Crystal record: Mg4Sc2N (I4/mmm)

This crystal was derived from Mg4Bi2N (I4/mmm) by replacing Bi by Sc.

r2SCAN: meta-GGA DFT (VASP), gave the structure
HSE03: hybrid DFT (VASP), at the r2SCAN geometry
PBEsol: plane-wave DFT (VASP), relaxed for itself
PET-OMat-S: machine-learned potential, relaxed for itself

Computing times, on virtual CPUs of a shared Intel Xeon server
Method | k-points | One run
r2SCAN (VASP) | 9×9×9 | 5 min on 1 CPU
PBEsol (VASP) | 9×9×9 | 2.3 min on 1 CPU
TM (VASP) | 9×9×9 | 10 min on 2 CPUs
HSE03 (VASP) | 8×8×8 | 12 min on 16 CPUs
PET-OMat-S | n/a | under 1 s on 1 CPU
One run is the wall time to compute the 7-atom cell from scratch, at fixed geometry with those k-points, plus any analysis of its bands, orbitals and charges, which differs between methods. HSE03 (VASP) takes its exact exchange from every second k-point along each axis.

The cell's proportions changed by 23% as it relaxed. A machine-learned potential finds that this structure, once disturbed, distorts and gains at least 69 meV per atom. HSE03 tends to make a metal's bands too wide and its moments too large, so a GGA is often nearer to measurement. HSE03 is the screened hybrid HSE with about the range that was first printed for it, which is shorter than HSE06's. The density of states is a broadened average over interpolated bands, and can be 20% or more from the value at the Fermi level itself.

Property | r2SCAN | HSE03 | PBEsol | PET-OMat-S
Formation energy (eV/atom) | −0.151 | n/a | −0.102 | −0.091
Volume per atom (Å³) | 20.84 | n/a | 20.64 | 21.18
Bulk modulus (GPa) | 59 | n/a | 57 | 54
Density of states at E_F (states/eV per atom) | 0.92 | 0.80 | 1.05 | n/a
Shear modulus (GPa) | 39 | n/a | 35 | 32
Debye temperature from elasticity (K) | 492 | n/a | 465 | 449
Highest phonon at Γ (cm⁻¹) | n/a | n/a | 632 | 595

It has no band gap in r2SCAN, and the states at the Fermi level are mainly Sc d. It has none in HSE03 either.

At 0 K, PBEsol finds no imaginary vibration at the zone centre, though PET-OMat-S finds it unstable, with imaginary vibration in a supercell of 28 atoms (down to 130i cm⁻¹).

Tetragonal, I4/mmm (No. 139), with a = 4.090 Å, c = 17.444 Å
N 2a (0, 0, 0)
Mg 4c (0, 1/2, 0), 4e (0, 0, 0.1223)
Sc 4e (0, 0, 0.2985)